Relaxed structures: MgAgSn

Films of MgAgSn with (110) faces were cut to different thicknesses. Each has the bulk's composition, and bare surfaces. The in-plane lattice was held at the bulk's, and all atoms relaxed.

MgAgSn (F-43m), relaxed in r2SCAN:
{"group": "F-43m", "cell": {"a": 6.48}, "sites": [["Ag", "4c", 0.25, 0.25, 0.25], ["Mg", "4a", 0, 0, 0], ["Sn", "4b", 0, 0, 0.5]]}

The (110) surface of MgAgSn (F-43m), 4.6 Å film, relaxed in r2SCAN:
6
Lattice="6.4797 0 0 0 4.5818 0 0 0 15.2787" pbc="T T F"
Ag 4.854 0 6.481
Sn 6.479 2.291 6.496
Mg 3.246 2.291 6.639
Mg 0.006 0 8.64
Sn 3.239 0 8.783
Ag 1.614 2.291 8.797

The (110) surface of MgAgSn (F-43m), 4.6 Å film, relaxed in PBEsol:
6
Lattice="6.4471 0 0 0 4.5588 0 0 0 15.2787" pbc="T T F"
Ag 4.838 0 6.488
Sn 6.441 2.279 6.514
Mg 3.227 2.279 6.608
Mg 0.004 0 8.67
Sn 3.217 0 8.765
Ag 1.614 2.279 8.79

The (110) surface of MgAgSn (F-43m), 9.1 Å film, relaxed in r2SCAN:
12
Lattice="6.4797 0 0 0 4.5818 0 0 0 19.836" pbc="T T F"
Sn 0.075 2.291 6.348
Ag 4.96 0 6.504
Mg 3.265 2.291 6.626
Sn 3.191 0 8.698
Mg 6.436 0 8.799
Ag 1.511 2.291 8.798
Ag 4.751 0 11.038
Mg 3.196 2.291 11.037
Sn 6.431 2.291 11.138
Mg 0.026 0 13.21
Ag 1.72 2.291 13.332
Sn 3.315 0 13.488

The (110) surface of MgAgSn (F-43m), 9.1 Å film, relaxed in PBEsol:
12
Lattice="6.4471 0 0 0 4.5588 0 0 0 19.836" pbc="T T F"
Sn 0.067 2.279 6.382
Ag 4.927 0 6.512
Mg 3.247 2.279 6.612
Sn 3.181 0 8.71
Mg 6.404 0 8.798
Ag 1.515 2.279 8.803
Ag 4.739 0 11.033
Mg 3.18 2.279 11.038
Sn 6.405 2.279 11.126
Mg 0.024 0 13.224
Ag 1.704 2.279 13.324
Sn 3.29 0 13.454

The (110) surface of MgAgSn (F-43m), 13.7 Å film, relaxed in r2SCAN:
18
Lattice="6.4797 0 0 0 4.5818 0 0 0 24.3933" pbc="T T F"
Sn 0.044 2.291 6.37
Ag 4.992 0 6.499
Mg 3.341 2.291 6.658
Sn 3.215 0 8.736
Mg 6.462 0 8.806
Ag 1.554 2.291 8.756
Ag 4.798 0 11.047
Mg 3.186 2.291 11.055
Sn 6.427 2.291 11.056
Sn 3.187 0 13.337
Mg 6.426 0 13.338
Ag 1.558 2.291 13.346
Ag 4.794 0 15.637
Mg 3.222 2.291 15.587
Sn 6.455 2.291 15.657
Mg 0.101 0 17.736
Ag 1.752 2.291 17.895
Sn 3.283 0 18.023

The (110) surface of MgAgSn (F-43m), 13.7 Å film, relaxed in PBEsol:
18
Lattice="6.4471 0 0 0 4.5588 0 0 0 24.3933" pbc="T T F"
Sn 0.041 2.279 6.412
Ag 4.951 0 6.509
Mg 3.294 2.279 6.62
Sn 3.209 0 8.741
Mg 6.432 0 8.808
Ag 1.56 2.279 8.774
Ag 4.781 0 11.048
Mg 3.175 2.279 11.06
Sn 6.404 2.279 11.057
Sn 3.18 0 13.336
Mg 6.399 0 13.333
Ag 1.557 2.279 13.346
Ag 4.784 0 15.62
Mg 3.209 2.279 15.585
Sn 6.432 2.279 15.652
Mg 0.07 0 17.774
Ag 1.728 2.279 17.884
Sn 3.265 0 17.981

The (110) surface of MgAgSn (F-43m), 18.2 Å film, relaxed in r2SCAN:
24
Lattice="6.4797 0 0 0 4.5818 0 0 0 28.9506" pbc="T T F"
Sn 0.07 2.291 6.376
Ag 4.996 0 6.493
Mg 3.329 2.291 6.635
Sn 3.225 0 8.727
Mg 6.474 0 8.803
Ag 1.571 2.291 8.764
Ag 4.817 0 11.048
Mg 3.212 2.291 11.047
Sn 6.428 2.291 11.05
Sn 3.204 0 13.344
Mg 6.446 0 13.338
Ag 1.585 2.291 13.324
Ag 4.825 0 15.626
Mg 3.207 2.291 15.612
Sn 6.444 2.291 15.607
Sn 3.188 0 17.9
Mg 6.452 0 17.904
Ag 1.577 2.291 17.902
Mg 3.234 2.291 20.148
Ag 4.811 0 20.187
Sn 6.465 2.291 20.223
Mg 0.089 0 22.316
Ag 1.756 2.291 22.458
Sn 3.31 0 22.574

The (110) surface of MgAgSn (F-43m), 18.2 Å film, relaxed in PBEsol:
24
Lattice="6.4471 0 0 0 4.5588 0 0 0 28.9506" pbc="T T F"
Sn 0.059 2.279 6.423
Ag 4.959 0 6.517
Mg 3.298 2.279 6.626
Sn 3.216 0 8.75
Mg 6.442 0 8.819
Ag 1.571 2.279 8.785
Ag 4.798 0 11.063
Mg 3.197 2.279 11.06
Sn 6.4 2.279 11.063
Sn 3.192 0 13.348
Mg 6.418 0 13.341
Ag 1.58 2.279 13.33
Ag 4.804 0 15.62
Mg 3.194 2.279 15.609
Sn 6.416 2.279 15.603
Sn 3.177 0 17.888
Mg 6.42 0 17.89
Ag 1.574 2.279 17.887
Mg 3.218 2.279 20.131
Ag 4.795 0 20.165
Sn 6.44 2.279 20.201
Mg 0.074 0 22.325
Ag 1.735 2.279 22.434
Sn 3.282 0 22.527
